Relaxed structures: Hf3Ti2Se10

One point defect at a time was put into Hf3Ti2Se10: Se vacancy (site 1 of 5); Se vacancy (site 2 of 5); Hf vacancy (site 1 of 2). The perfect cell has 45 atoms. Its lattice was held, and the atoms relaxed.

A neutral Se vacancy (site 1 of 5) in Hf3Ti2Se10 (P-3m1), 45-atom cell, relaxed in r2SCAN+D3(BJ):
{"group": "P31m", "cell": {"a": 6.368, "c": 30.618}, "sites": [["Hf", "3c", 0, 0.3333, 0.4998], ["Hf", "3c", 0, 0.3335, 0.8976], ["Hf", "3c", 0, 0.3796, 0.1051], ["Se", "1a", 0, 0, 0.2533], ["Se", "1a", 0, 0, 0.4479], ["Se", "1a", 0, 0, 0.651], ["Se", "1a", 0, 0, 0.846], ["Se", "2b", "1/3", "2/3", 0.0488], ["Se", "2b", "1/3", "2/3", 0.2528], ["Se", "2b", "1/3", "2/3", 0.4479], ["Se", "2b", "1/3", "2/3", 0.651], ["Se", "2b", "1/3", "2/3", 0.846], ["Se", "3c", 0, 0.6667, 0.5517], ["Se", "3c", 0, 0.6667, 0.7466], ["Se", "3c", 0, 0.6668, 0.3486], ["Se", "3c", 0, 0.6672, 0.9498], ["Se", "3c", 0, 0.6933, 0.1542], ["Ti", "3c", 0, 0.3333, 0.6987], ["Ti", "3c", 0, 0.3342, 0.3012]]}

A neutral Se vacancy (site 1 of 5) in Hf3Ti2Se10 (P-3m1), 45-atom cell, relaxed in rVV10:
{"group": "P31m", "cell": {"a": 6.443, "c": 30.563}, "sites": [["Hf", "3c", 0, 0.3333, 0.4998], ["Hf", "3c", 0, 0.3336, 0.8978], ["Hf", "3c", 0, 0.3787, 0.1044], ["Se", "1a", 0, 0, 0.2524], ["Se", "1a", 0, 0, 0.4468], ["Se", "1a", 0, 0, 0.6501], ["Se", "1a", 0, 0, 0.8451], ["Se", "2b", "1/3", "2/3", 0.0471], ["Se", "2b", "1/3", "2/3", 0.2518], ["Se", "2b", "1/3", "2/3", 0.4468], ["Se", "2b", "1/3", "2/3", 0.6501], ["Se", "2b", "1/3", "2/3", 0.8451], ["Se", "3c", 0, 0.6667, 0.5528], ["Se", "3c", 0, 0.6667, 0.7477], ["Se", "3c", 0, 0.6668, 0.3496], ["Se", "3c", 0, 0.6674, 0.9512], ["Se", "3c", 0, 0.6922, 0.1548], ["Ti", "3c", 0, 0.3333, 0.6988], ["Ti", "3c", 0, 0.3344, 0.3012]]}

A neutral Se vacancy (site 2 of 5) in Hf3Ti2Se10 (P-3m1), 45-atom cell, relaxed in r2SCAN+D3(BJ):
{"group": "P31m", "cell": {"a": 6.368, "c": 30.618}, "sites": [["Hf", "3c", 0, 0.3333, 0.8977], ["Hf", "3c", 0, 0.3335, 0.1019], ["Hf", "3c", 0, 0.3338, 0.5002], ["Se", "1a", 0, 0, 0.0501], ["Se", "1a", 0, 0, 0.4484], ["Se", "1a", 0, 0, 0.6511], ["Se", "1a", 0, 0, 0.8459], ["Se", "2b", "1/3", "2/3", 0.0501], ["Se", "2b", "1/3", "2/3", 0.2523], ["Se", "2b", "1/3", "2/3", 0.448], ["Se", "2b", "1/3", "2/3", 0.6511], ["Se", "2b", "1/3", "2/3", 0.8459], ["Se", "3c", 0, 0.6667, 0.9496], ["Se", "3c", 0, 0.6667, 0.7467], ["Se", "3c", 0, 0.6668, 0.5519], ["Se", "3c", 0, 0.6671, 0.154], ["Se", "3c", 0, 0.701, 0.3475], ["Ti", "3c", 0, 0.3333, 0.6989], ["Ti", "3c", 0, 0.3927, 0.304]]}

A neutral Se vacancy (site 2 of 5) in Hf3Ti2Se10 (P-3m1), 45-atom cell, relaxed in rVV10:
{"group": "P31m", "cell": {"a": 6.443, "c": 30.563}, "sites": [["Hf", "3c", 0, 0.3333, 0.898], ["Hf", "3c", 0, 0.3336, 0.1018], ["Hf", "3c", 0, 0.3339, 0.5002], ["Se", "1a", 0, 0, 0.049], ["Se", "1a", 0, 0, 0.4474], ["Se", "1a", 0, 0, 0.6502], ["Se", "1a", 0, 0, 0.8451], ["Se", "2b", "1/3", "2/3", 0.049], ["Se", "2b", "1/3", "2/3", 0.2509], ["Se", "2b", "1/3", "2/3", 0.4468], ["Se", "2b", "1/3", "2/3", 0.6502], ["Se", "2b", "1/3", "2/3", 0.8451], ["Se", "3c", 0, 0.6667, 0.7478], ["Se", "3c", 0, 0.6667, 0.951], ["Se", "3c", 0, 0.6668, 0.5529], ["Se", "3c", 0, 0.6673, 0.155], ["Se", "3c", 0, 0.7007, 0.3481], ["Ti", "3c", 0, 0.3333, 0.699], ["Ti", "3c", 0, 0.3936, 0.3036]]}

A neutral Hf vacancy (site 1 of 2) in Hf3Ti2Se10 (P-3m1), 45-atom cell, relaxed in r2SCAN+D3(BJ):
{"group": "P31m", "cell": {"a": 6.368, "c": 30.618}, "sites": [["Hf", "1a", 0, 0, 0.0983], ["Hf", "1a", 0, 0, 0.5018], ["Hf", "2b", "1/3", "2/3", 0.0984], ["Hf", "2b", "1/3", "2/3", 0.5018], ["Hf", "2b", "1/3", "2/3", 0.8968], ["Se", "3c", 0, 0.3284, 0.9463], ["Se", "3c", 0, 0.3331, 0.1505], ["Se", "3c", 0, 0.3333, 0.3478], ["Se", "3c", 0, 0.3333, 0.5538], ["Se", "3c", 0, 0.3346, 0.7509], ["Se", "3c", 0, 0.6663, 0.0465], ["Se", "3c", 0, 0.6667, 0.2521], ["Se", "3c", 0, 0.6667, 0.4499], ["Se", "3c", 0, 0.6674, 0.6553], ["Se", "3c", 0, 0.6702, 0.8465], ["Ti", "1a", 0, 0, 0.2999], ["Ti", "1a", 0, 0, 0.7035], ["Ti", "2b", "1/3", "2/3", 0.2999], ["Ti", "2b", "1/3", "2/3", 0.7029]]}

A neutral Hf vacancy (site 1 of 2) in Hf3Ti2Se10 (P-3m1), 45-atom cell, relaxed in rVV10:
{"group": "P31m", "cell": {"a": 6.443, "c": 30.563}, "sites": [["Hf", "1a", 0, 0, 0.0987], ["Hf", "1a", 0, 0, 0.5015], ["Hf", "2b", "1/3", "2/3", 0.0988], ["Hf", "2b", "1/3", "2/3", 0.5016], ["Hf", "2b", "1/3", "2/3", 0.8974], ["Se", "3c", 0, 0.3263, 0.9477], ["Se", "3c", 0, 0.333, 0.152], ["Se", "3c", 0, 0.3333, 0.5547], ["Se", "3c", 0, 0.3333, 0.349], ["Se", "3c", 0, 0.3352, 0.7514], ["Se", "3c", 0, 0.6661, 0.0458], ["Se", "3c", 0, 0.6667, 0.2512], ["Se", "3c", 0, 0.6667, 0.4485], ["Se", "3c", 0, 0.6677, 0.6537], ["Se", "3c", 0, 0.6709, 0.8457], ["Ti", "1a", 0, 0, 0.3001], ["Ti", "1a", 0, 0, 0.7029], ["Ti", "2b", "1/3", "2/3", 0.3], ["Ti", "2b", "1/3", "2/3", 0.7023]]}
